Relaxed structures: PdAl

In PdAl, one Pd atom in 16 was replaced by Si, Nb or Ta. All runs used one cell of 32 atoms, in which the atoms and the lattice relaxed.

PdAl (Pm-3m), relaxed in optPBE-vdW (VASP):
{"group": "Pm-3m", "cell": {"a": 3.085}, "sites": [["Al", "1b", 0.5, 0.5, 0.5], ["Pd", "1a", 0, 0, 0]]}

Si substituting for Pd in PdAl (Pm-3m), 1 in 16, relaxed in r2SCAN (our DFT code):
{"group": "Fm-3m", "cell": {"a": 12.217}, "sites": [["Al", "32f", 0.1243, 0.1243, 0.3757], ["Al", "32f", 0.1273, 0.1273, 0.1273], ["Pd", "4b", 0, 0, 0.5], ["Pd", "8c", 0.25, 0.25, 0.25], ["Pd", "24d", 0, 0.25, 0.25], ["Pd", "24e", 0, 0, 0.2488], ["Si", "4a", 0, 0, 0]]}

Si substituting for Pd in PdAl (Pm-3m), 1 in 16, relaxed in PBEsol (our DFT code):
{"group": "Fm-3m", "cell": {"a": 12.186}, "sites": [["Al", "32f", 0.1242, 0.1242, 0.3758], ["Al", "32f", 0.1274, 0.1274, 0.1274], ["Pd", "4b", 0, 0, 0.5], ["Pd", "8c", 0.25, 0.25, 0.25], ["Pd", "24d", 0, 0.25, 0.25], ["Pd", "24e", 0, 0, 0.2487], ["Si", "4a", 0, 0, 0]]}

Si substituting for Pd in PdAl (Pm-3m), 1 in 16, relaxed in optPBE-vdW (VASP):
{"group": "Fm-3m", "cell": {"a": 12.354}, "sites": [["Al", "32f", 0.1242, 0.1242, 0.3758], ["Al", "32f", 0.1275, 0.1275, 0.1275], ["Pd", "4b", 0, 0, 0.5], ["Pd", "8c", 0.25, 0.25, 0.25], ["Pd", "24d", 0, 0.25, 0.25], ["Pd", "24e", 0, 0, 0.249], ["Si", "4a", 0, 0, 0]]}

Si substituting for Pd in PdAl (Pm-3m), 1 in 16, relaxed in r2SCAN+SOC (our DFT code):
{"group": "Fm-3m", "cell": {"a": 12.216}, "sites": [["Al", "32f", 0.1243, 0.1243, 0.3757], ["Al", "32f", 0.1273, 0.1273, 0.1273], ["Pd", "4b", 0, 0, 0.5], ["Pd", "8c", 0.25, 0.25, 0.25], ["Pd", "24d", 0, 0.25, 0.25], ["Pd", "24e", 0, 0, 0.2489], ["Si", "4a", 0, 0, 0]]}

Si substituting for Pd in PdAl (Pm-3m), 1 in 16, relaxed in HSE06 (our DFT code):
{"group": "Fm-3m", "cell": {"a": 12.224}, "sites": [["Al", "32f", 0.1241, 0.1241, 0.3759], ["Al", "32f", 0.1276, 0.1276, 0.1276], ["Pd", "4b", 0, 0, 0.5], ["Pd", "8c", 0.25, 0.25, 0.25], ["Pd", "24d", 0, 0.25, 0.25], ["Pd", "24e", 0, 0, 0.2486], ["Si", "4a", 0, 0, 0]]}

Si substituting for Pd in PdAl (Pm-3m), 1 in 16, relaxed in HSE12s (our DFT code):
{"group": "Fm-3m", "cell": {"a": 12.208}, "sites": [["Al", "32f", 0.124, 0.124, 0.376], ["Al", "32f", 0.1277, 0.1277, 0.1277], ["Pd", "4b", 0, 0, 0.5], ["Pd", "8c", 0.25, 0.25, 0.25], ["Pd", "24d", 0, 0.25, 0.25], ["Pd", "24e", 0, 0, 0.2486], ["Si", "4a", 0, 0, 0]]}

Nb substituting for Pd in PdAl (Pm-3m), 1 in 16, relaxed in r2SCAN (our DFT code):
{"group": "Fm-3m", "cell": {"a": 12.255}, "sites": [["Al", "32f", 0.1247, 0.1247, 0.3753], ["Al", "32f", 0.1268, 0.1268, 0.1268], ["Nb", "4a", 0, 0, 0], ["Pd", "4b", 0, 0, 0.5], ["Pd", "8c", 0.25, 0.25, 0.25], ["Pd", "24d", 0, 0.25, 0.25], ["Pd", "24e", 0, 0, 0.2522]]}

Nb substituting for Pd in PdAl (Pm-3m), 1 in 16, relaxed in PBEsol (our DFT code):
{"group": "Fm-3m", "cell": {"a": 12.218}, "sites": [["Al", "32f", 0.1247, 0.1247, 0.3753], ["Al", "32f", 0.1268, 0.1268, 0.1268], ["Nb", "4a", 0, 0, 0], ["Pd", "4b", 0, 0, 0.5], ["Pd", "8c", 0.25, 0.25, 0.25], ["Pd", "24d", 0, 0.25, 0.25], ["Pd", "24e", 0, 0, 0.2517]]}

Nb substituting for Pd in PdAl (Pm-3m), 1 in 16, relaxed in optPBE-vdW (VASP):
{"group": "Fm-3m", "cell": {"a": 12.384}, "sites": [["Al", "32f", 0.1248, 0.1248, 0.3752], ["Al", "32f", 0.1266, 0.1266, 0.1266], ["Nb", "4a", 0, 0, 0], ["Pd", "4b", 0, 0, 0.5], ["Pd", "8c", 0.25, 0.25, 0.25], ["Pd", "24d", 0, 0.25, 0.25], ["Pd", "24e", 0, 0, 0.2523]]}

Nb substituting for Pd in PdAl (Pm-3m), 1 in 16, relaxed in r2SCAN+SOC (our DFT code):
{"group": "Fm-3m", "cell": {"a": 12.254}, "sites": [["Al", "32f", 0.1247, 0.1247, 0.3753], ["Al", "32f", 0.1268, 0.1268, 0.1268], ["Nb", "4a", 0, 0, 0], ["Pd", "4b", 0, 0, 0.5], ["Pd", "8c", 0.25, 0.25, 0.25], ["Pd", "24d", 0, 0.25, 0.25], ["Pd", "24e", 0, 0, 0.2522]]}

Nb substituting for Pd in PdAl (Pm-3m), 1 in 16, relaxed in HSE06 (our DFT code):
{"group": "Fm-3m", "cell": {"a": 12.26}, "sites": [["Al", "32f", 0.1248, 0.1248, 0.3752], ["Al", "32f", 0.1266, 0.1266, 0.1266], ["Nb", "4a", 0, 0, 0], ["Pd", "4b", 0, 0, 0.5], ["Pd", "8c", 0.25, 0.25, 0.25], ["Pd", "24d", 0, 0.25, 0.25], ["Pd", "24e", 0, 0, 0.2529]]}

Nb substituting for Pd in PdAl (Pm-3m), 1 in 16, relaxed in HSE12s (our DFT code):
{"group": "Fm-3m", "cell": {"a": 12.244}, "sites": [["Al", "32f", 0.1248, 0.1248, 0.3752], ["Al", "32f", 0.1266, 0.1266, 0.1266], ["Nb", "4a", 0, 0, 0], ["Pd", "4b", 0, 0, 0.5], ["Pd", "8c", 0.25, 0.25, 0.25], ["Pd", "24d", 0, 0.25, 0.25], ["Pd", "24e", 0, 0, 0.2531]]}

Ta substituting for Pd in PdAl (Pm-3m), 1 in 16, relaxed in r2SCAN (our DFT code):
{"group": "Fm-3m", "cell": {"a": 12.255}, "sites": [["Al", "32f", 0.1246, 0.1246, 0.3754], ["Al", "32f", 0.127, 0.127, 0.127], ["Pd", "4b", 0, 0, 0.5], ["Pd", "8c", 0.25, 0.25, 0.25], ["Pd", "24d", 0, 0.25, 0.25], ["Pd", "24e", 0, 0, 0.2517], ["Ta", "4a", 0, 0, 0]]}

Ta substituting for Pd in PdAl (Pm-3m), 1 in 16, relaxed in PBEsol (our DFT code):
{"group": "Fm-3m", "cell": {"a": 12.219}, "sites": [["Al", "32f", 0.1246, 0.1246, 0.3754], ["Al", "32f", 0.127, 0.127, 0.127], ["Pd", "4b", 0, 0, 0.5], ["Pd", "8c", 0.25, 0.25, 0.25], ["Pd", "24d", 0, 0.25, 0.25], ["Pd", "24e", 0, 0, 0.2515], ["Ta", "4a", 0, 0, 0]]}

Ta substituting for Pd in PdAl (Pm-3m), 1 in 16, relaxed in optPBE-vdW (VASP):
{"group": "Fm-3m", "cell": {"a": 12.386}, "sites": [["Al", "32f", 0.1248, 0.1248, 0.3752], ["Al", "32f", 0.1268, 0.1268, 0.1268], ["Pd", "4b", 0, 0, 0.5], ["Pd", "8c", 0.25, 0.25, 0.25], ["Pd", "24d", 0, 0.25, 0.25], ["Pd", "24e", 0, 0, 0.2522], ["Ta", "4a", 0, 0, 0]]}

Ta substituting for Pd in PdAl (Pm-3m), 1 in 16, relaxed in r2SCAN+SOC (our DFT code):
{"group": "Fm-3m", "cell": {"a": 12.254}, "sites": [["Al", "32f", 0.1246, 0.1246, 0.3754], ["Al", "32f", 0.127, 0.127, 0.127], ["Pd", "4b", 0, 0, 0.5], ["Pd", "8c", 0.25, 0.25, 0.25], ["Pd", "24d", 0, 0.25, 0.25], ["Pd", "24e", 0, 0, 0.2516], ["Ta", "4a", 0, 0, 0]]}

Ta substituting for Pd in PdAl (Pm-3m), 1 in 16, relaxed in HSE06 (our DFT code):
{"group": "Fm-3m", "cell": {"a": 12.262}, "sites": [["Al", "32f", 0.1247, 0.1247, 0.3753], ["Al", "32f", 0.1269, 0.1269, 0.1269], ["Pd", "4b", 0, 0, 0.5], ["Pd", "8c", 0.25, 0.25, 0.25], ["Pd", "24d", 0, 0.25, 0.25], ["Pd", "24e", 0, 0, 0.2524], ["Ta", "4a", 0, 0, 0]]}

Ta substituting for Pd in PdAl (Pm-3m), 1 in 16, relaxed in HSE12s (our DFT code):
{"group": "Fm-3m", "cell": {"a": 12.247}, "sites": [["Al", "32f", 0.1247, 0.1247, 0.3753], ["Al", "32f", 0.1269, 0.1269, 0.1269], ["Pd", "4b", 0, 0, 0.5], ["Pd", "8c", 0.25, 0.25, 0.25], ["Pd", "24d", 0, 0.25, 0.25], ["Pd", "24e", 0, 0, 0.2525], ["Ta", "4a", 0, 0, 0]]}
